Relaxed structures: TaNb5N6

Biaxial strain was applied to TaNb5N6 in the (100) plane. Positive strain is tensile. Indices refer to the conventional cell of the ordered crystal (Pmm2). On the hexagonal axes of the simpler crystal in which Nb and Ta aren't told apart, (100) is of the type {11-20}. The atoms and the rest of the lattice relaxed, so that the only stress is the imposed one.

TaNb5N6 (Pmm2), -1% biaxial strain in the (100) plane, relaxed in PBEsol (GPAW):
{"group": "Pmm2", "cell": {"a": 2.951, "b": 8.482, "c": 5.017}, "sites": [["N", "1a", 0, 0, 0.6671], ["N", "1c", 0.5, 0, 0.1675], ["N", "2g", 0, 0.3336, 0.6688], ["N", "2h", 0.5, 0.3333, 0.1659], ["Nb", "1b", 0, 0.5, 0.3321], ["Nb", "2g", 0, 0.1667, 0.3326], ["Nb", "2h", 0.5, 0.1662, 0.8326], ["Ta", "1d", 0.5, 0.5, 0.8334]]}

TaNb5N6 (Pmm2), -0.5% biaxial strain in the (100) plane, relaxed in PBEsol (GPAW):
{"group": "Pmm2", "cell": {"a": 2.94, "b": 8.525, "c": 5.042}, "sites": [["N", "1a", 0, 0, 0.6668], ["N", "1c", 0.5, 0, 0.1672], ["N", "2g", 0, 0.3336, 0.6686], ["N", "2h", 0.5, 0.3333, 0.1655], ["Nb", "1b", 0, 0.5, 0.3323], ["Nb", "2g", 0, 0.1667, 0.333], ["Nb", "2h", 0.5, 0.1662, 0.833], ["Ta", "1d", 0.5, 0.5, 0.8337]]}

TaNb5N6 (Pmm2), +0.5% biaxial strain in the (100) plane, relaxed in PBEsol (GPAW):
{"group": "Pmm2", "cell": {"a": 2.921, "b": 8.611, "c": 5.093}, "sites": [["N", "1a", 0, 0, 0.6665], ["N", "1c", 0.5, 0, 0.1669], ["N", "2g", 0, 0.3337, 0.6681], ["N", "2h", 0.5, 0.3333, 0.165], ["Nb", "1b", 0, 0.5, 0.3326], ["Nb", "2g", 0, 0.1667, 0.3334], ["Nb", "2h", 0.5, 0.1662, 0.8335], ["Ta", "1d", 0.5, 0.5, 0.8342]]}

TaNb5N6 (Pmm2), +1% biaxial strain in the (100) plane, relaxed in PBEsol (GPAW):
{"group": "Pmm2", "cell": {"a": 2.912, "b": 8.653, "c": 5.118}, "sites": [["N", "1a", 0, 0, 0.6663], ["N", "1c", 0.5, 0, 0.1667], ["N", "2g", 0, 0.3338, 0.668], ["N", "2h", 0.5, 0.3334, 0.1648], ["Nb", "1b", 0, 0.5, 0.3327], ["Nb", "2g", 0, 0.1667, 0.3335], ["Nb", "2h", 0.5, 0.1662, 0.8336], ["Ta", "1d", 0.5, 0.5, 0.8344]]}

TaNb5N6 (Pmm2), +1% biaxial strain in the (100) plane, other dimensions held, relaxed in PBEsol (GPAW):
{"group": "Pmm2", "cell": {"a": 2.931, "b": 8.653, "c": 5.118}, "sites": [["N", "1a", 0, 0, 0.6665], ["N", "1c", 0.5, 0, 0.1668], ["N", "2g", 0, 0.3338, 0.6682], ["N", "2h", 0.5, 0.3334, 0.1649], ["Nb", "1b", 0, 0.5, 0.3326], ["Nb", "2g", 0, 0.1667, 0.3334], ["Nb", "2h", 0.5, 0.1662, 0.8335], ["Ta", "1d", 0.5, 0.5, 0.8343]]}
